Relaxed structures: Ta7Mo

In Ta7Mo, every Mo atom was replaced by V, Cr or W. Each began in the structure of Ta7Mo, and the atoms and the lattice relaxed within its symmetry.

Ta7Mo (R-3m), relaxed in MS-B86bl (VASP):
{"group": "R-3m", "cell": {"a": 4.615, "c": 22.691}, "sites": [["Mo", "3b", 0, 0, 0.5], ["Ta", "3a", 0, 0, 0], ["Ta", "6c", 0, 0, 0.1272], ["Ta", "6c", 0, 0, 0.2524], ["Ta", "6c", 0, 0, 0.3773]]}

Ta7Mo (R-3m), relaxed in optB88-vdW (SIESTA):
{"group": "R-3m", "cell": {"a": 4.649, "c": 22.84}, "sites": [["Mo", "3b", 0, 0, 0.5], ["Ta", "3a", 0, 0, 0], ["Ta", "6c", 0, 0, 0.1272], ["Ta", "6c", 0, 0, 0.2522], ["Ta", "6c", 0, 0, 0.3774]]}

Ta7V (R-3m), relaxed in PBEsol (VASP):
{"group": "R-3m", "cell": {"a": 4.59, "c": 22.521}, "sites": [["Ta", "3a", 0, 0, 0], ["Ta", "6c", 0, 0, 0.1273], ["Ta", "6c", 0, 0, 0.2499], ["Ta", "6c", 0, 0, 0.3774], ["V", "3b", 0, 0, 0.5]]}

Ta7V (R-3m), relaxed in MS-B86bl (VASP):
{"group": "R-3m", "cell": {"a": 4.601, "c": 22.582}, "sites": [["Ta", "3a", 0, 0, 0], ["Ta", "6c", 0, 0, 0.1274], ["Ta", "6c", 0, 0, 0.2501], ["Ta", "6c", 0, 0, 0.3774], ["V", "3b", 0, 0, 0.5]]}

Ta7V (R-3m), relaxed in optB88-vdW (SIESTA):
{"group": "R-3m", "cell": {"a": 4.634, "c": 22.734}, "sites": [["Ta", "3a", 0, 0, 0], ["Ta", "6c", 0, 0, 0.1273], ["Ta", "6c", 0, 0, 0.2499], ["Ta", "6c", 0, 0, 0.3774], ["V", "3b", 0, 0, 0.5]]}

Ta7Cr (R-3m), relaxed in PBEsol (VASP):
{"group": "R-3m", "cell": {"a": 4.568, "c": 22.411}, "sites": [["Cr", "3b", 0, 0, 0.5], ["Ta", "3a", 0, 0, 0], ["Ta", "6c", 0, 0, 0.1286], ["Ta", "6c", 0, 0, 0.2513], ["Ta", "6c", 0, 0, 0.3789]]}

Ta7Cr (R-3m), relaxed in MS-B86bl (VASP):
{"group": "R-3m", "cell": {"a": 4.573, "c": 22.516}, "sites": [["Cr", "3b", 0, 0, 0.5], ["Ta", "3a", 0, 0, 0], ["Ta", "6c", 0, 0, 0.1291], ["Ta", "6c", 0, 0, 0.2519], ["Ta", "6c", 0, 0, 0.3793]]}

Ta7Cr (R-3m), relaxed in optB88-vdW (SIESTA):
{"group": "R-3m", "cell": {"a": 4.611, "c": 22.617}, "sites": [["Cr", "3b", 0, 0, 0.5], ["Ta", "3a", 0, 0, 0], ["Ta", "6c", 0, 0, 0.1287], ["Ta", "6c", 0, 0, 0.2512], ["Ta", "6c", 0, 0, 0.379]]}

Ta7W (R-3m), relaxed in PBEsol (VASP):
{"group": "R-3m", "cell": {"a": 4.611, "c": 22.637}, "sites": [["Ta", "3a", 0, 0, 0], ["Ta", "6c", 0, 0, 0.1267], ["Ta", "6c", 0, 0, 0.2515], ["Ta", "6c", 0, 0, 0.3769], ["W", "3b", 0, 0, 0.5]]}

Ta7W (R-3m), relaxed in MS-B86bl (VASP):
{"group": "R-3m", "cell": {"a": 4.618, "c": 22.685}, "sites": [["Ta", "3a", 0, 0, 0], ["Ta", "6c", 0, 0, 0.1267], ["Ta", "6c", 0, 0, 0.2515], ["Ta", "6c", 0, 0, 0.3769], ["W", "3b", 0, 0, 0.5]]}

Ta7W (R-3m), relaxed in optB88-vdW (SIESTA):
{"group": "R-3m", "cell": {"a": 4.653, "c": 22.861}, "sites": [["Ta", "3a", 0, 0, 0], ["Ta", "6c", 0, 0, 0.1268], ["Ta", "6c", 0, 0, 0.2515], ["Ta", "6c", 0, 0, 0.377], ["W", "3b", 0, 0, 0.5]]}
